Nb6Mn8Ni8Si7 (Fm-3m)

The starting structure is that of Nb6Ni16Si7 (Fm-3m), with the Ni on one of its sites replaced by Mn.

VASP relaxed the atoms and the lattice in PBE, with PBE PAW potentials (Si, Mn_pv, Ni_pv, Nb_pv), a 520 eV cutoff, Gaussian smearing of 0.1 eV and 4×4×4 k-points along the computed cell's own vectors. The spins are collinear and spin–orbit coupling is left out, so no moment has an orbital part. An atom's moment is the part within a sphere round it, so the atoms' moments needn't add up to the cell's. In a test, such moments on V to Ni lay typically 0.2 to 0.4 μB from measured ordered moments. In a test, a search of spin orders like the one below ended with antiparallel spins for three in four known antiferromagnets, and with parallel ones for seven in eight ferromagnets.

Computing times, on virtual CPUs of a shared server
Method | k-points | Work | Runs | Total CPU time
PBE (VASP) | 4×4×4 | 1 cell of 29 atoms, relaxed | 7 | 20 h
A total includes any relaxation, mostly from another method's geometry, and further runs for band edges, spin states, other properties or references, whose cells and meshes can differ.

The PBE formation energy is against the pure elements, each relaxed by the same method, and has no fitted corrections. In a test on known compounds, such values lay typically 0.05 eV per atom from measured enthalpies, and over 0.18 in one case of ten. It doesn't show whether the crystal is stable against other compounds.

The crystal is cubic (Fm-3m). Its 29-atom cell in POSCAR format:
Nb6Mn8Ni8Si7
1.0
0 5.6683 5.6683
5.6683 0 5.6683
5.6683 5.6683 0
Si Mn Ni Nb
7 8 8 6
Direct
0.5 0.5 0.5
0.5 0 0.5
0 0.5 0
0 0 0.5
0.5 0 0
0 0.5 0.5
0.5 0.5 0
0.6181 0.1457 0.6181
0.3819 0.3819 0.8543
0.8543 0.3819 0.3819
0.3819 0.3819 0.3819
0.1457 0.6181 0.6181
0.6181 0.6181 0.6181
0.6181 0.6181 0.1457
0.3819 0.8543 0.3819
0.1683 0.1683 0.4952
0.4952 0.1683 0.1683
0.1683 0.1683 0.1683
0.5048 0.8317 0.8317
0.8317 0.8317 0.8317
0.8317 0.8317 0.5048
0.1683 0.4952 0.1683
0.8317 0.5048 0.8317
0.795 0.795 0.205
0.795 0.205 0.795
0.205 0.795 0.205
0.795 0.205 0.205
0.205 0.795 0.795
0.205 0.205 0.795

Spin moments in μB, in the same order of atoms:
PBE: −0.06 −0.02 −0.02 −0.02 −0.02 −0.02 −0.02 1.42 1.42 1.42 1.42 1.42 1.42 1.42 1.42 0.00 0.00 0.00 0.00 0.00 0.00 0.00 0.00 −0.31 −0.31 −0.31 −0.31 −0.31 −0.31

Property | Method and value
Net spin moment of the 29-atom cell | PBE gives 9.18 μB
Formation energy | PBE gives −0.466 eV/atom
Volume | PBE gives 12.56 Å³ per atom

In PBE the state given has parallel spins, and no gap or one of under 0.1 eV. Its spins started with sizes of 4 μB on Mn and 1.5 μB on Ni. The crystal was first relaxed from a start with parallel spins, and two other patterns of signs were then tried at that geometry. The first state is the one given. The nearest other had antiparallel spins that cancel, and lay 54 meV per atom of Mn above it. An order that wasn't tried may lie lower. The relaxation kept the symmetry of the atoms and their starting spins. Any distortions of under 0.02 Å were then averaged out.